Crystal record: MgSiAsP (C2)

MgSiAsP was derived from MgSiP2 (I-42d) by making a 1 + 1 superlattice of P and As (001) planes, then rearranging the As and P atoms into a pattern of space group C2.

VASP relaxed the cell in HSE06, with PBE PAW potentials (Mg, Si, P, As), a 370 eV cutoff, Gaussian smearing of 0.02 eV, 25% exact exchange screened at 0.2 1/Å, and energies, forces and stresses corrected to twice the k-points along each axis by r2SCAN's change. A copy was also relaxed with r2SCAN (VASP).

Computing times, on virtual CPUs of a shared AMD EPYC server
Method | k-points | One run
HSE06 (VASP) | 3×3×2 | 5.4 min on 4 CPUs
r2SCAN (VASP) | 4×4×3 | 3.9 min on 1 CPU
MGGAC (VASP) | 4×4×3 | 3.7 min on 1 CPU
SCAN (VASP) | 4×4×3 | 3.6 min on 1 CPU
ωB97X (VASP) | 2×2×2 | 2.4 min on 2 CPUs
G0W0@r2SCAN (VASP) | 2×2×2 | 19 min on 16 CPUs
evGW@r2SCAN (VASP) | 2×2×2 | 7.9 min on 16 CPUs
One run is the wall time to compute the 16-atom cell from scratch, at fixed geometry with those k-points, plus any analysis of its bands, orbitals and charges, which differs between methods. Semilocal runs correct the energies, forces and stresses of HSE06 (VASP) for a coarse k-mesh, and a single run's time leaves them out.

The formation energy's elemental references include orthorhombic P. The HSE06 k-mesh is coarse, which can put its gap about 0.05 eV off.

The crystal is monoclinic (C2). Its primitive cell in extended XYZ format, in Å:
16
Lattice="-2.9042 2.9049 5.1996 2.9042 -2.9049 5.1996 5.814 5.8155 0" pbc="T T T"
Mg 5.813 2.909 2.731
Mg 2.906 0.001 7.667
Mg 8.641 2.901 5.197
Mg 2.984 2.917 5.197
Si 5.813 2.909 7.794
Si 2.906 0.001 2.605
Si 0.054 5.862 5.2
Si 5.763 5.766 5.2
As 1.428 1.252 3.916
As 1.285 4.377 6.522
As 1.479 1.655 9.115
As -1.282 1.436 6.522
P 4.383 4.099 9.085
P 6.972 4.346 6.479
P 4.338 4.624 3.885
P 4.653 1.472 6.479

Property | Method and value
Band gap (eV) | HSE06 gives 1.83, r2SCAN gives 1.48
Formation energy (eV/atom) | HSE06 gives −0.448, r2SCAN gives −0.470
Volume per atom (Å³) | HSE06 gives 21.95, r2SCAN gives 22.00

In HSE06 the gap is direct in this ordered cell; the valence edge is mainly As p and P p. evGW@r2SCAN tends to overestimate gaps. The self-consistent evGW@r2SCAN in the program VASP gives a band gap of 1.86 eV. ωB97X typically makes a semiconductor's gap 4.2 eV too wide. The hybrid ωB97X in the program VASP disagrees on the band gap, giving 6.24 eV.

At 0 K, the machine-learned potential SevenNet-0 finds no imaginary vibration in a supercell of 64 atoms. In HSE06 another ordering, of space group Cc, lies 3 meV/atom lower.